SrCo5In (R-3m)

The starting structure is that of EuCu5In (R-3m), with Cu replaced by Co, and Eu replaced by Sr.

VASP relaxed the atoms and the lattice in PBE, with PBE PAW potentials (Co, Sr_sv, In_d), a 520 eV cutoff, Gaussian smearing of 0.1 eV and 6×6×6 k-points along the computed cell's own vectors. The spins are collinear and spin–orbit coupling is left out, so no moment has an orbital part. An atom's moment is the part within a sphere round it, so the atoms' moments needn't add up to the cell's. In a test, such moments on V to Ni lay typically 0.2 to 0.4 μB from measured ordered moments. In a test, a search of spin orders like the one below ended with antiparallel spins for three in four known antiferromagnets, and with parallel ones for seven in eight ferromagnets.

Computing times, on virtual CPUs of a shared Intel Xeon server
Method | k-points | Work | Runs | Total CPU time
PBE (VASP) | 6×6×6 | 1 cell of 14 atoms, relaxed | 6 | 24 h
A total includes any relaxation, mostly from another method's geometry, and further runs for band edges, spin states, other properties or references, whose cells and meshes can differ.

The PBE formation energy is against the pure elements, each relaxed by the same method, and has no fitted corrections. In a test on known compounds, such values lay typically 0.05 eV per atom from measured enthalpies, and over 0.18 in one case of ten.

The crystal is trigonal (R-3m). Its 14-atom cell in POSCAR format:
SrCo5In
1.0
2.5157 4.3573 0
-2.5157 4.3573 0
0 -2.9049 10.0118
Co Sr In
10 2 2
Direct
0.1705 0.1705 0.5114
0.8295 0.8295 0.4886
0.7073 0.7073 0.1218
0.2927 0.2927 0.8782
0.421 0.9397 0.3003
0.9397 0.421 0.3003
0.9397 0.9397 0.3003
0.0603 0.0603 0.6997
0.0603 0.579 0.6997
0.579 0.0603 0.6997
0 0 0
0.5 0.5 0.5
0.3881 0.3881 0.1644
0.6119 0.6119 0.8356

Spin moments in μB, in the same order of atoms:
PBE: 1.72 1.72 1.41 1.41 1.52 1.52 1.52 1.52 1.52 1.52 −0.07 −0.08 −0.08 −0.08

Net spin moment of the 14-atom cell: PBE gives 14.49 μB
Formation energy: PBE gives 0.129 eV/atom
Volume: PBE gives 15.68 Å³ per atom

In PBE the state given has parallel spins, and no gap or one of under 0.1 eV. Its spins started with sizes of 2.5 μB on Co. The crystal was first relaxed from a start with parallel spins, and two other patterns of signs were then tried at that geometry. The first state is the one given. The nearest other had antiparallel spins that cancel, and lay 7 meV per atom of Co above it. So small a difference leaves the true order open. The relaxation kept the symmetry of the atoms and their starting spins. Any distortions of under 0.02 Å were then averaged out.

As the formation energy is positive, the crystal is unstable against its elements in this method.